Relaxed structures: YRh

Films of YRh with (110) faces were cut to different thicknesses. Each has the bulk's composition, and bare surfaces. The in-plane lattice was held at the bulk's, and all atoms relaxed.

The (110) surface of YRh (Pm-3m), 4.8 Å film, relaxed in PBEsol (VASP):
4
Lattice="3.3816 0 0 0 4.7823 0 0 0 15.3917" pbc="T T F"
Y 1.691 0 6.43
Rh 0 2.391 6.802
Rh 0 0 8.59
Y 1.691 2.391 8.962

The (110) surface of YRh (Pm-3m), 14.4 Å film, relaxed in PBEsol (VASP):
12
Lattice="3.3816 0 0 0 4.7823 0 0 0 24.9586" pbc="T T F"
Y 1.691 0 6.422
Rh 0 2.391 6.714
Rh 0 0 8.815
Y 1.691 2.391 8.887
Y 1.691 0 11.263
Rh 0 2.391 11.324
Rh 0 0 13.635
Y 1.691 2.391 13.696
Y 1.691 0 16.072
Rh 0 2.391 16.144
Rh 0 0 18.244
Y 1.691 2.391 18.537

The (110) surface of YRh (Pm-3m), 19.1 Å film, relaxed in PBEsol (VASP):
16
Lattice="3.3816 0 0 0 4.7823 0 0 0 29.7421" pbc="T T F"
Y 1.691 0 6.422
Rh 0 2.391 6.709
Rh 0 0 8.82
Y 1.691 2.391 8.882
Y 1.691 0 11.26
Rh 0 2.391 11.313
Rh 0 0 13.661
Y 1.691 2.391 13.676
Y 1.691 0 16.066
Rh 0 2.391 16.081
Rh 0 0 18.429
Y 1.691 2.391 18.482
Y 1.691 0 20.86
Rh 0 2.391 20.922
Rh 0 0 23.033
Y 1.691 2.391 23.32
